Computed properties of Bi2TaPO8 (Cm)

Bi2TaPO8 was built from La2TaPO8 (Cm; itself made from LaTaO4 by substitution) by replacing La by Bi.

We optimised the atoms and lattice with plane-wave PBE in our DFT code, keeping the symmetry. We then ran the hybrid PBEsol0 (our DFT code) on the result.

Computing times, on virtual CPUs of a shared Intel Xeon (Granite Rapids) server
Method | k-points | One run
PBE (our DFT code) | 6×6×5 | 45 s on 4 CPUs
r2SCAN (VASP) | 6×6×5 | not given
PBEsol0 (our DFT code) | 4×4×3 | 7.1 min on 1 CPU
One run is the wall time to compute the 12-atom cell from scratch, at fixed geometry with those k-points, plus any analysis of its bands, orbitals and charges, which differs between methods.

A machine-learned potential finds that this structure, once disturbed, distorts and gains at least 57 meV per atom. The PBEsol0 k-mesh misses a band edge, which was reached by a step of 0.10 eV along the PBE bands. Spin-orbit coupling is left out of the properties listed below, though the crystal holds Bi. The formation energy's elemental references include orthorhombic P.

{"space_group": "Cm (No. 8)", "abc_angstrom": [14.366, 3.895, 5.429], "angles": [90, 95.44, 90], "sites": [["O", "2a", 0.0715, 0, 0.2862], ["O", "2a", 0.9021, 0, 0.7273], ["O", "2a", 0.5053, 0, 0.9479], ["O", "2a", 0.4665, 0, 0.493], ["O", "2a", 0.3081, 0, 0.5445], ["O", "2a", 0.6986, 0, 0.1193], ["O", "2a", 0.3411, 0, 0.9852], ["O", "2a", 0.6625, 0, 0.5911], ["P", "2a", 0.4125, 0, 0.7582], ["Bi", "2a", 0.1917, 0, 0.8106], ["Bi", "2a", 0.856, 0, 0.3206], ["Ta", "2a", 0.5839, 0, 0.2828]]}

Method | Band gap (eV) | Formation energy (eV/atom) | Volume per atom (Å³)
PBE | 2.74 | −1.819 | 12.60
PBEsol0 | 4.80 | n/a | n/a

In PBE the gap is indirect; the valence edge is mainly O p.

At 0 K, the machine-learned potential MACE-MPA-0 finds it unstable, with imaginary vibration at the zone centre (down to 481i cm⁻¹).